Relaxed structures: CdS

In CdS, one S atom in 16 was replaced by C or Sn. All runs used one cell of 32 atoms, in which the atoms and the lattice relaxed.

C substituting for S in CdS (Fm-3m), 1 in 16, spin-polarized, relaxed in PBEsol:
32
Lattice="-5.3655 -5.3666 -5.3797 -5.3854 5.3854 5.3809 -5.3842 5.3842 -5.3786" pbc="T T T"
Cd -8.097 0.481 -8.08
S -13.14 2.694 -8.069
S -8.057 0.031 -5.493
S -10.691 2.699 -5.349
Cd -8.056 2.689 -5.327
S -8.065 5.325 -5.349
S -13.437 5.353 -5.288
C -2.852 -2.515 -2.846
Cd -5.152 -2.638 -2.697
Cd -2.728 -0.214 -2.697
S -10.638 -0.017 -2.706
Cd -8.072 -0.027 -2.685
S -5.491 0.125 -2.711
Cd -10.782 2.718 -2.698
Cd -5.339 2.706 -2.685
S -5.349 5.272 -2.706
S -10.779 5.413 -2.7
Cd -8.084 5.416 -2.698
S -8.069 2.702 -2.609
S -10.754 2.697 -0.055
S -8.063 5.388 -0.055
S -10.782 8.076 -0.112
Cd -10.745 0.016 -0.015
Cd -5.373 0.007 -0.008
Cd -2.682 2.683 0.001
Cd -10.756 5.39 -0.021
Cd -5.382 5.379 -0.015
Cd -8.068 8.067 0.002
Cd -8.069 2.703 0.073
S -5.335 2.686 0.09
Cd -5.848 2.732 2.68
S -8.061 7.775 2.69

Sn substituting for S in CdS (Fm-3m), 1 in 16, spin-polarized, relaxed in PBEsol:
{"group": "Im-3m", "cell": {"a": 10.883}, "sites": [["Cd", "8c", 0.25, 0.25, 0.25], ["Cd", "12d", 0, 0.25, 0.5], ["Cd", "12e", 0, 0, 0.2624], ["S", "6b", 0, 0, 0.5], ["S", "24h", 0, 0.2524, 0.2524], ["Sn", "2a", 0, 0, 0]]}
